Relaxed structures: KV3Sb5

In KV3Sb5, one Sb atom in 15 (6-fold site) was replaced by Ga or Bi. All runs used one cell of 27 atoms, in which the atoms and the lattice relaxed.

KV3Sb5 (P6/mmm), relaxed in OFR2 (VASP):
{"group": "P6/mmm", "cell": {"a": 5.418, "c": 9.029}, "sites": [["K", "1a", 0, 0, 0], ["Sb", "1b", 0, 0, 0.5], ["Sb", "4h", "1/3", "2/3", 0.2491], ["V", "3g", 0, 0.5, 0.5]]}

KV3Sb5 (P6/mmm), relaxed in HSE06 (our DFT code):
{"group": "P6/mmm", "cell": {"a": 5.401, "c": 9.413}, "sites": [["K", "1a", 0, 0, 0], ["Sb", "1b", 0, 0, 0.5], ["Sb", "4h", "1/3", "2/3", 0.2591], ["V", "3g", 0, 0.5, 0.5]]}

Ga substituting for Sb (6-fold site) in KV3Sb5 (P6/mmm), 1 in 15, relaxed in r2SCAN (our DFT code):
{"group": "P6/mmm", "cell": {"a": 9.415, "c": 9.201}, "sites": [["Ga", "1b", 0, 0, 0.5], ["K", "1a", 0, 0, 0], ["K", "2c", "1/3", "2/3", 0], ["Sb", "2d", "1/3", "2/3", 0.5], ["Sb", "12n", 0, 0.3306, 0.2547], ["V", "3g", 0, 0.5, 0.5], ["V", "6m", 0.1662, 0.3324, 0.5]]}

Ga substituting for Sb (6-fold site) in KV3Sb5 (P6/mmm), 1 in 15, relaxed in PBEsol (our DFT code):
{"group": "P6/mmm", "cell": {"a": 9.33, "c": 9.009}, "sites": [["Ga", "1b", 0, 0, 0.5], ["K", "1a", 0, 0, 0], ["K", "2c", "1/3", "2/3", 0], ["Sb", "2d", "1/3", "2/3", 0.5], ["Sb", "12n", 0, 0.3311, 0.2501], ["V", "3g", 0, 0.5, 0.5], ["V", "6m", 0.1661, 0.3323, 0.5]]}

Ga substituting for Sb (6-fold site) in KV3Sb5 (P6/mmm), 1 in 15, relaxed in OFR2 (VASP):
{"group": "P6/mmm", "cell": {"a": 9.352, "c": 8.998}, "sites": [["Ga", "1b", 0, 0, 0.5], ["K", "1a", 0, 0, 0], ["K", "2c", "1/3", "2/3", 0], ["Sb", "2d", "1/3", "2/3", 0.5], ["Sb", "12n", 0, 0.3309, 0.2495], ["V", "3g", 0, 0.5, 0.5], ["V", "6m", 0.166, 0.3321, 0.5]]}

Ga substituting for Sb (6-fold site) in KV3Sb5 (P6/mmm), 1 in 15, relaxed in HSE06 (our DFT code):
{"group": "P6/mmm", "cell": {"a": 9.352, "c": 9.335}, "sites": [["Ga", "1b", 0, 0, 0.5], ["K", "1a", 0, 0, 0], ["K", "2c", "1/3", "2/3", 0], ["Sb", "2d", "1/3", "2/3", 0.5], ["Sb", "12n", 0, 0.3308, 0.2598], ["V", "3g", 0, 0.5, 0.5], ["V", "6m", 0.1666, 0.3333, 0.5]]}

Bi substituting for Sb (6-fold site) in KV3Sb5 (P6/mmm), 1 in 15, relaxed in r2SCAN (our DFT code):
{"group": "P6/mmm", "cell": {"a": 9.492, "c": 9.197}, "sites": [["Bi", "1b", 0, 0, 0.5], ["K", "1a", 0, 0, 0], ["K", "2c", "1/3", "2/3", 0], ["Sb", "2d", "1/3", "2/3", 0.5], ["Sb", "12n", 0, 0.3333, 0.254], ["V", "3g", 0, 0.5, 0.5], ["V", "6m", 0.1686, 0.3371, 0.5]]}

Bi substituting for Sb (6-fold site) in KV3Sb5 (P6/mmm), 1 in 15, relaxed in PBEsol (our DFT code):
{"group": "P6/mmm", "cell": {"a": 9.409, "c": 8.988}, "sites": [["Bi", "1b", 0, 0, 0.5], ["K", "1a", 0, 0, 0], ["K", "2c", "1/3", "2/3", 0], ["Sb", "2d", "1/3", "2/3", 0.5], ["Sb", "12n", 0, 0.3334, 0.2493], ["V", "3g", 0, 0.5, 0.5], ["V", "6m", 0.1686, 0.3372, 0.5]]}

Bi substituting for Sb (6-fold site) in KV3Sb5 (P6/mmm), 1 in 15, relaxed in OFR2 (VASP):
{"group": "P6/mmm", "cell": {"a": 9.43, "c": 8.984}, "sites": [["Bi", "1b", 0, 0, 0.5], ["K", "1a", 0, 0, 0], ["K", "2c", "1/3", "2/3", 0], ["Sb", "2d", "1/3", "2/3", 0.5], ["Sb", "12n", 0, 0.3333, 0.2487], ["V", "3g", 0, 0.5, 0.5], ["V", "6m", 0.1685, 0.337, 0.5]]}

Bi substituting for Sb (6-fold site) in KV3Sb5 (P6/mmm), 1 in 15, relaxed in HSE06 (our DFT code):
{"group": "P6/mmm", "cell": {"a": 9.398, "c": 9.388}, "sites": [["Bi", "1b", 0, 0, 0.5], ["K", "1a", 0, 0, 0], ["K", "2c", "1/3", "2/3", 0], ["Sb", "2d", "1/3", "2/3", 0.5], ["Sb", "12n", 0, 0.3333, 0.2592], ["V", "3g", 0, 0.5, 0.5], ["V", "6m", 0.1683, 0.3367, 0.5]]}
